Li4AgCuSb2 (R3m)

The starting structure is that of Li2CuSb (F-43m), with half of the Cu replaced by Ag in one ordered arrangement.

Method
Structure relaxed by PBE in a DFT program. Also run on that structure: the hybrid PBE0+D3(BJ)-ATM. Relaxed separately: the machine-learned potential SevenNet-l3i5 and r2SCAN+D4.

Computing times, on virtual CPUs of a shared Intel Xeon (Granite Rapids) server
Method | k-points | One run
PBE | 7×7×7 | 58 s on 1 CPU
r2SCAN+D4 | 7×7×7 | 57 s on 1 CPU
PBE0+D3(BJ)-ATM | 4×4×4 | 4 min on 1 CPU
SevenNet-l3i5 | n/a | under 1 s on 1 CPU
One run is the wall time to compute the 8-atom cell from scratch, at fixed geometry with those k-points, plus any analysis of its bands, orbitals and charges, which differs between methods.

Structure
The crystal is trigonal, R3m (No. 160, hexagonal axes), with a = 4.596 Å, c = 22.525 Å. Its sites are Li 3a (0, 0, 0.8776), 3a (0, 0, 0.2482), 3a (0, 0, 0.3732), 3a (0, 0, 0.7520); Cu 3a (0, 0, 0.9992); Ag 3a (0, 0, 0.5012); Sb 3a (0, 0, 0.6285), 3a (0, 0, 0.1201).

Stability
At 0 K, PBE finds no imaginary vibration at the zone centre, though SevenNet-l3i5 finds a vibration that is very soft or unstable.

Properties
Band gap (eV): PBE gives 0.38, PBE0+D3(BJ)-ATM gives 1.49, r2SCAN+D4 gives 0.73
Formation energy (eV/atom): PBE gives −0.440, SevenNet-l3i5 gives −0.428, r2SCAN+D4 gives −0.475
Volume per atom (Å³): PBE gives 17.17, SevenNet-l3i5 gives 17.21, r2SCAN+D4 gives 16.61
Bulk modulus (GPa): PBE gives 49, SevenNet-l3i5 gives 48
Harmonic-mean electron mass (m_e): r2SCAN+D4 gives 0.377
Harmonic-mean hole mass (m_e): PBE gives 0.10, r2SCAN+D4 gives 0.16
Shear modulus (GPa): PBE gives 26, SevenNet-l3i5 gives 13
Highest TO phonon at Γ (cm⁻¹): PBE gives 365, SevenNet-l3i5 gives 330

In PBE the valence edge is mainly Sb p.